Ir3Si2Al (P4/mmm)

Ir3Si2Al was derived from Ir3Ga2Al (P4/mmm) by replacing Ga by Si.

How was it computed?
r2SCAN: meta-GGA DFT (our DFT code), gave the structure
HSE06: hybrid DFT (our DFT code), relaxed for itself
PBEsol: plane-wave DFT (our DFT code), relaxed for itself

Computing times, on virtual CPUs of a shared Intel Xeon server
Method | k-points | One run
r2SCAN (our DFT code) | 13×13×4 | 91 s on 1 CPU
PBEsol (our DFT code) | 13×13×4 | 88 s on 1 CPU
r2SCAN-L (VASP) | 13×13×4 | not given
r2SCAN+SOC (our DFT code) | 13×13×4 | 4 min on 1 CPU
HSE06 (our DFT code) | 11×11×3 | 2.4 min on 2 CPUs
RPA@r2SCAN (VASP) | n/a | not given
One run is the wall time to compute the 6-atom cell from scratch, at fixed geometry with those k-points, plus any analysis of its bands, orbitals and charges, which differs between methods. The RPA's time for a cell covers about twenty starts of its program, on the primitive cell and several k-meshes, which count as one run.

A machine-learned potential finds that this structure, once disturbed, distorts and gains at least 49 meV per atom. HSE06 tends to make a metal's bands too wide and its moments too large, so a GGA is often nearer to measurement. The density of states is a broadened average over interpolated bands, and can be 20% or more from the value at the Fermi level itself.

Where are the atoms?
data_Ir3Si2Al
_symmetry_space_group_name_H-M 'P4/mmm'
_symmetry_Int_Tables_number 123
_cell_length_a 2.822
_cell_length_b 2.822
_cell_length_c 10.022
_cell_angle_alpha 90
_cell_angle_beta 90
_cell_angle_gamma 90
loop_
_atom_site_label
_atom_site_fract_x
_atom_site_fract_y
_atom_site_fract_z
Al1 0.5 0.5 0.5
Si1 0.5 0.5 0.1665
Ir1 0 0 0
Ir2 0 0 0.3175

What does the calculation predict?
Property | Method and value
Formation energy (eV/atom) | r2SCAN gives −0.581, HSE06 gives −0.714, PBEsol gives −0.606
Volume per atom (Å³) | r2SCAN gives 13.30, HSE06 gives 13.19, PBEsol gives 13.26
Bulk modulus (GPa) | PBEsol gives 258
Density of states at E_F (states/eV per atom) | r2SCAN gives 0.23, HSE06 gives 0.22, PBEsol gives 0.25
Shear modulus (GPa) | PBEsol gives 91
Debye temperature from elasticity (K) | PBEsol gives 364

It has no band gap in r2SCAN, and the states at the Fermi level are mainly Ir d and Si p. It has none in HSE06 either.

What is known of its stability?
At 0 K, r2SCAN finds no imaginary vibration at the zone centre, though the machine-learned potential PET-OMAD-S finds a vibration that is very soft or unstable. The RPA's numerical error is about 5 meV per atom in a crystal with a clear gap and 15 in one without, or at times three times that, so it doesn't resolve smaller differences. In RPA@r2SCAN (VASP), at the r2SCAN geometry, this crystal's formation energy from the elements is −0.525 eV/atom.